Relaxed structures: Ag8SF6

Biaxial strain was applied to Ag8SF6 in the (10-10) plane. Positive strain is tensile. Indices refer to the conventional cell of the ordered crystal (R-3). The atoms and the rest of the lattice relaxed, so that the only stress is the imposed one.

Ag8SF6 (R-3), relaxed in SG4 (VASP):
{"group": "R-3", "cell": {"a": 8.961, "c": 10.089}, "sites": [["Ag", "6c", 0, 0, 0.3481], ["Ag", "18f", 0.0178, 0.219, 0.143], ["F", "18f", 0.02, 0.2617, 0.6131], ["S", "3a", 0, 0, 0]]}

Ag8SF6 (R-3), relaxed in r2SCANh+SOC (our DFT code):
{"group": "R-3", "cell": {"a": 9.206, "c": 9.783}, "sites": [["Ag", "6c", 0, 0, 0.3499], ["Ag", "18f", 0.0237, 0.228, 0.1429], ["F", "18f", 0.0211, 0.2554, 0.6174], ["S", "3a", 0, 0, 0]]}

Ag8SF6 (R-3), +0.5% biaxial strain in the (10-10) plane, relaxed in r2SCAN (our DFT code):
{"group": "P-1", "cell": {"a": 6.187, "b": 6.242, "c": 6.248, "alpha": 94.78, "beta": 94.16, "gamma": 94.06}, "sites": [["Ag", "2i", 0.0811, 0.8354, 0.6514], ["Ag", "2i", 0.1646, 0.347, 0.9211], ["Ag", "2i", 0.3492, 0.9182, 0.1648], ["Ag", "2i", 0.3509, 0.3492, 0.3508], ["F", "2i", 0.148, 0.6429, 0.3604], ["F", "2i", 0.3561, 0.636, 0.8529], ["F", "2i", 0.3604, 0.1472, 0.6405], ["S", "1a", 0, 0, 0]]}

Ag8SF6 (R-3), +0.5% biaxial strain in the (10-10) plane, relaxed in PBEsol (our DFT code):
{"group": "P-1", "cell": {"a": 6.127, "b": 6.18, "c": 6.182, "alpha": 93.36, "beta": 92.71, "gamma": 92.66}, "sites": [["Ag", "2i", 0.0767, 0.8399, 0.654], ["Ag", "2i", 0.1606, 0.344, 0.9252], ["Ag", "2i", 0.3462, 0.9226, 0.1606], ["Ag", "2i", 0.348, 0.3463, 0.3476], ["F", "2i", 0.1469, 0.6498, 0.3655], ["F", "2i", 0.3487, 0.6311, 0.8537], ["F", "2i", 0.3659, 0.1463, 0.6476], ["S", "1a", 0, 0, 0]]}

Ag8SF6 (R-3), +0.5% biaxial strain in the (10-10) plane, relaxed in r2SCAN+rVV10 (our DFT code):
{"group": "P-1", "cell": {"a": 6.141, "b": 6.195, "c": 6.204, "alpha": 94.79, "beta": 94.16, "gamma": 94.0}, "sites": [["Ag", "2i", 0.079, 0.8354, 0.6499], ["Ag", "2i", 0.1647, 0.3482, 0.9233], ["Ag", "2i", 0.3509, 0.92, 0.1646], ["Ag", "2i", 0.3523, 0.3503, 0.3521], ["F", "2i", 0.1466, 0.6428, 0.358], ["F", "2i", 0.3561, 0.6378, 0.8541], ["F", "2i", 0.3581, 0.1458, 0.6401], ["S", "1a", 0, 0, 0]]}

Ag8SF6 (R-3), +0.5% biaxial strain in the (10-10) plane, relaxed in r2SCANh+SOC (our DFT code):
{"group": "P-1", "cell": {"a": 6.194, "b": 6.253, "c": 6.261, "alpha": 95.32, "beta": 94.74, "gamma": 94.6}, "sites": [["Ag", "2i", 0.0852, 0.8335, 0.6527], ["Ag", "2i", 0.166, 0.3459, 0.9168], ["Ag", "2i", 0.3482, 0.9138, 0.1667], ["Ag", "2i", 0.3507, 0.3486, 0.3501], ["F", "2i", 0.1486, 0.6391, 0.3611], ["F", "2i", 0.36, 0.6357, 0.853], ["F", "2i", 0.3602, 0.1476, 0.6365], ["S", "1a", 0, 0, 0]]}

Ag8SF6 (R-3), +1% biaxial strain in the (10-10) plane, relaxed in r2SCAN (our DFT code):
{"group": "P-1", "cell": {"a": 6.151, "b": 6.261, "c": 6.27, "alpha": 95.0, "beta": 93.73, "gamma": 93.56}, "sites": [["Ag", "2i", 0.0818, 0.8355, 0.6512], ["Ag", "2i", 0.1645, 0.3455, 0.9228], ["Ag", "2i", 0.35, 0.9169, 0.1646], ["Ag", "2i", 0.3512, 0.3477, 0.3511], ["F", "2i", 0.1482, 0.6435, 0.3594], ["F", "2i", 0.3543, 0.6332, 0.8535], ["F", "2i", 0.3597, 0.1465, 0.639], ["S", "1a", 0, 0, 0]]}

Ag8SF6 (R-3), +1% biaxial strain in the (10-10) plane, relaxed in PBEsol (our DFT code):
{"group": "P-1", "cell": {"a": 6.092, "b": 6.199, "c": 6.206, "alpha": 93.54, "beta": 92.3, "gamma": 92.17}, "sites": [["Ag", "2i", 0.0778, 0.8406, 0.6538], ["Ag", "2i", 0.1604, 0.3424, 0.9261], ["Ag", "2i", 0.3471, 0.9209, 0.1604], ["Ag", "2i", 0.3474, 0.3444, 0.3464], ["F", "2i", 0.1474, 0.6506, 0.365], ["F", "2i", 0.347, 0.6285, 0.8543], ["F", "2i", 0.3653, 0.1463, 0.6456], ["S", "1a", 0, 0, 0]]}

Ag8SF6 (R-3), +1% biaxial strain in the (10-10) plane, relaxed in r2SCAN+rVV10 (our DFT code):
{"group": "P-1", "cell": {"a": 6.103, "b": 6.211, "c": 6.226, "alpha": 95.02, "beta": 93.73, "gamma": 93.45}, "sites": [["Ag", "2i", 0.0794, 0.8353, 0.6496], ["Ag", "2i", 0.165, 0.3465, 0.9253], ["Ag", "2i", 0.3518, 0.9186, 0.1644], ["Ag", "2i", 0.3531, 0.349, 0.353], ["F", "2i", 0.1466, 0.6434, 0.3567], ["F", "2i", 0.3543, 0.6347, 0.8548], ["F", "2i", 0.3572, 0.1447, 0.6384], ["S", "1a", 0, 0, 0]]}

Ag8SF6 (R-3), +1% biaxial strain in the (10-10) plane, relaxed in r2SCANh+SOC (our DFT code):
{"group": "P-1", "cell": {"a": 6.154, "b": 6.271, "c": 6.285, "alpha": 95.52, "beta": 94.33, "gamma": 94.1}, "sites": [["Ag", "2i", 0.0857, 0.8336, 0.6527], ["Ag", "2i", 0.1656, 0.3445, 0.9186], ["Ag", "2i", 0.3491, 0.9127, 0.1667], ["Ag", "2i", 0.3514, 0.3473, 0.3506], ["F", "2i", 0.149, 0.6399, 0.3604], ["F", "2i", 0.3582, 0.633, 0.8539], ["F", "2i", 0.3591, 0.1469, 0.635], ["S", "1a", 0, 0, 0]]}

Ag8SF6 (R-3), +1.5% biaxial strain in the (10-10) plane, relaxed in r2SCAN (our DFT code):
{"group": "P-1", "cell": {"a": 6.111, "b": 6.279, "c": 6.295, "alpha": 95.19, "beta": 93.33, "gamma": 93.05}, "sites": [["Ag", "2i", 0.0823, 0.8356, 0.6512], ["Ag", "2i", 0.1643, 0.3439, 0.9243], ["Ag", "2i", 0.351, 0.9156, 0.1647], ["Ag", "2i", 0.3518, 0.3464, 0.3511], ["F", "2i", 0.1486, 0.6444, 0.3589], ["F", "2i", 0.3527, 0.6305, 0.8546], ["F", "2i", 0.3585, 0.146, 0.6372], ["S", "1a", 0, 0, 0]]}

Ag8SF6 (R-3), +1.5% biaxial strain in the (10-10) plane, relaxed in PBEsol (our DFT code):
{"group": "P-1", "cell": {"a": 6.056, "b": 6.218, "c": 6.23, "alpha": 93.72, "beta": 91.89, "gamma": 91.67}, "sites": [["Ag", "2i", 0.0791, 0.8413, 0.6536], ["Ag", "2i", 0.1602, 0.3408, 0.9268], ["Ag", "2i", 0.3467, 0.3421, 0.345], ["Ag", "2i", 0.3481, 0.9191, 0.1601], ["F", "2i", 0.1481, 0.6513, 0.3645], ["F", "2i", 0.3453, 0.6258, 0.8548], ["F", "2i", 0.3647, 0.1462, 0.6435], ["S", "1a", 0, 0, 0]]}

Ag8SF6 (R-3), +1.5% biaxial strain in the (10-10) plane, relaxed in SG4 (VASP):
{"group": "P-1", "cell": {"a": 6.058, "b": 6.227, "c": 6.245, "alpha": 93.65, "beta": 91.92, "gamma": 91.6}, "sites": [["Ag", "2i", 0.0786, 0.8412, 0.6552], ["Ag", "2i", 0.1602, 0.3392, 0.9271], ["Ag", "2i", 0.3473, 0.9193, 0.1607], ["Ag", "2i", 0.3478, 0.3427, 0.3449], ["F", "2i", 0.1465, 0.651, 0.3657], ["F", "2i", 0.3457, 0.6252, 0.8573], ["F", "2i", 0.3646, 0.1454, 0.6424], ["S", "1a", 0, 0, 0]]}

Ag8SF6 (R-3), +1.5% biaxial strain in the (10-10) plane, relaxed in r2SCAN+rVV10 (our DFT code):
{"group": "P-1", "cell": {"a": 6.062, "b": 6.226, "c": 6.252, "alpha": 95.22, "beta": 93.36, "gamma": 92.88}, "sites": [["Ag", "2i", 0.0798, 0.8352, 0.6495], ["Ag", "2i", 0.1651, 0.3447, 0.9271], ["Ag", "2i", 0.3531, 0.9172, 0.1643], ["Ag", "2i", 0.3541, 0.3477, 0.3532], ["F", "2i", 0.1468, 0.6443, 0.3558], ["F", "2i", 0.3527, 0.6316, 0.8559], ["F", "2i", 0.3557, 0.1439, 0.6362], ["S", "1a", 0, 0, 0]]}

Ag8SF6 (R-3), +1.5% biaxial strain in the (10-10) plane, relaxed in r2SCANh+SOC (our DFT code):
{"group": "P-1", "cell": {"a": 6.114, "b": 6.291, "c": 6.307, "alpha": 95.72, "beta": 93.91, "gamma": 93.61}, "sites": [["Ag", "2i", 0.0863, 0.8336, 0.6526], ["Ag", "2i", 0.1654, 0.3431, 0.9204], ["Ag", "2i", 0.3501, 0.9117, 0.1668], ["Ag", "2i", 0.3522, 0.3462, 0.3511], ["F", "2i", 0.1494, 0.6408, 0.3598], ["F", "2i", 0.3564, 0.6304, 0.8549], ["F", "2i", 0.3581, 0.1463, 0.6335], ["S", "1a", 0, 0, 0]]}

Ag8SF6 (R-3), +1.5% biaxial strain in the (10-10) plane, other dimensions held, relaxed in r2SCAN (our DFT code):
{"group": "P-1", "cell": {"a": 6.251, "b": 6.302, "c": 6.302, "alpha": 94.9, "beta": 94.01, "gamma": 94.01}, "sites": [["Ag", "2i", 0.0841, 0.8344, 0.6532], ["Ag", "2i", 0.1655, 0.3449, 0.9188], ["Ag", "2i", 0.3465, 0.9152, 0.1652], ["Ag", "2i", 0.3488, 0.3466, 0.3497], ["F", "2i", 0.149, 0.6424, 0.3621], ["F", "2i", 0.3559, 0.6331, 0.8509], ["F", "2i", 0.3636, 0.1478, 0.6412], ["S", "1a", 0, 0, 0]]}

Ag8SF6 (R-3), +1.5% biaxial strain in the (10-10) plane, other dimensions held, relaxed in PBEsol (our DFT code):
{"group": "P-1", "cell": {"a": 6.188, "b": 6.237, "c": 6.237, "alpha": 93.46, "beta": 92.59, "gamma": 92.59}, "sites": [["Ag", "2i", 0.0799, 0.84, 0.6555], ["Ag", "2i", 0.1604, 0.3421, 0.9224], ["Ag", "2i", 0.3438, 0.3418, 0.3439], ["Ag", "2i", 0.3442, 0.9192, 0.1599], ["F", "2i", 0.1492, 0.6502, 0.3678], ["F", "2i", 0.348, 0.6278, 0.8509], ["F", "2i", 0.3694, 0.1483, 0.6485], ["S", "1a", 0, 0, 0]]}

Ag8SF6 (R-3), +1.5% biaxial strain in the (10-10) plane, other dimensions held, relaxed in r2SCAN+rVV10 (our DFT code):
{"group": "P-1", "cell": {"a": 6.206, "b": 6.256, "c": 6.256, "alpha": 94.89, "beta": 94.0, "gamma": 94.0}, "sites": [["Ag", "2i", 0.0821, 0.8352, 0.6511], ["Ag", "2i", 0.165, 0.3466, 0.921], ["Ag", "2i", 0.3485, 0.9172, 0.1643], ["Ag", "2i", 0.3499, 0.348, 0.3511], ["F", "2i", 0.1478, 0.6425, 0.3595], ["F", "2i", 0.3558, 0.6351, 0.8516], ["F", "2i", 0.3615, 0.1467, 0.6411], ["S", "1a", 0, 0, 0]]}

Ag8SF6 (R-3), +1.5% biaxial strain in the (10-10) plane, other dimensions held, relaxed in r2SCANh+SOC (our DFT code):
{"group": "P-1", "cell": {"a": 6.261, "b": 6.312, "c": 6.312, "alpha": 95.46, "beta": 94.57, "gamma": 94.57}, "sites": [["Ag", "2i", 0.0885, 0.8318, 0.6548], ["Ag", "2i", 0.1677, 0.3435, 0.9145], ["Ag", "2i", 0.3449, 0.9107, 0.1677], ["Ag", "2i", 0.3489, 0.3466, 0.35], ["F", "2i", 0.1489, 0.638, 0.3623], ["F", "2i", 0.3603, 0.633, 0.8511], ["F", "2i", 0.3637, 0.1477, 0.6371], ["S", "1a", 0, 0, 0]]}
